Relaxed structures: KW2O4

In KW2O4 at 3 GPa, every O atom was replaced by Se or Te. Each began in the structure of KW2O4, and the atoms and the lattice relaxed at 3 GPa within its symmetry.

KW2Se4 (Fd-3m), at 3 GPa, relaxed in PBEsol (VASP):
{"group": "Fd-3m", "origin": 2, "cell": {"a": 11.115}, "sites": [["K", "8a", 0.125, 0.125, 0.125], ["Se", "32e", 0.0217, 0.0217, 0.7283], ["W", "16d", 0, 0, 0.5]]}
